WMo4S4Se6 (Cm)

The starting structure is that of MoSe2 (R3m), with 2/5 of the Se replaced by S and 1/5 of the Mo replaced by W in one ordered arrangement.

Method
We optimised the atoms and lattice with plane-wave r2SCAN+D3(BJ) in our DFT code, keeping the symmetry. We then ran the hybrid HSE06+D3(BJ) (VASP) on the result. For comparison we relaxed it with rVV10 (our DFT code).

Computing times, on virtual CPUs of a shared AMD EPYC server
Method | k-points | One run
r2SCAN+D3(BJ) (our DFT code) | 7×3×7 | 2.9 min on 4 CPUs
r2SCAN+D3(BJ) (VASP) | 7×3×7 | not given
rVV10 (our DFT code) | 7×3×7 | 2 min on 2 CPUs
r2SCAN (our DFT code) | 7×3×7 | 86 s on 2 CPUs
HSE12 (our DFT code) | 5×2×5 | 1.9 min on 4 CPUs
HSE06+D3(BJ) (VASP) | 4×2×4 | not given
One run is the wall time to compute the 15-atom cell from scratch, at fixed geometry with those k-points, plus any analysis of its bands, orbitals and charges, which differs between methods. Semilocal runs correct the energies, forces and stresses of HSE12 (our DFT code) for a coarse k-mesh, and a single run's time leaves them out.

Spin-orbit coupling is left out of the properties listed below, though the crystal holds W. The formation energy's elemental references include the S8 molecule.

Properties
Property | r2SCAN+D3(BJ) | HSE06+D3(BJ) | rVV10
Band gap (eV) | 1.02 | 1.45 | 0.83
Formation energy (eV/atom) | −0.854 | n/a | −0.720
Volume per atom (Å³) | 19.54 | n/a | 20.30
Bulk modulus (GPa) | n/a | n/a | 51
Harmonic-mean hole mass (m_e) | 0.84 | n/a | 0.88
Shear modulus (GPa) | n/a | n/a | 32

In r2SCAN+D3(BJ) the gap is indirect.

Stability
At 0 K, rVV10 finds no imaginary vibration at the zone centre.

Structure
The crystal is monoclinic (Cm). Its primitive cell in fractional coordinates:
a, b, c = 3.249, 7.437, 12.244 Å; α, β, γ = 91.6°, 97.63°, 90°
S 0.166 0.0967 0.332
S 0.7644 0.2884 0.5288
S 0.303 0.8328 0.6061
S 0.9652 0.69 0.9305
Se 0.0985 0.4604 0.197
Se 0.7002 0.6609 0.4005
Se 0.3694 0.4662 0.7388
Se 0.8971 0.0535 0.7941
Se 0.5686 0.8751 0.1372
Se 0.4988 0.2538 0.9977
Mo 0.2674 0.5277 0.5347
Mo 0.466 0.9287 0.932
Mo 0.0679 0.1336 0.1359
Mo 0.6671 0.3356 0.3343
W 0.8676 0.7265 0.7351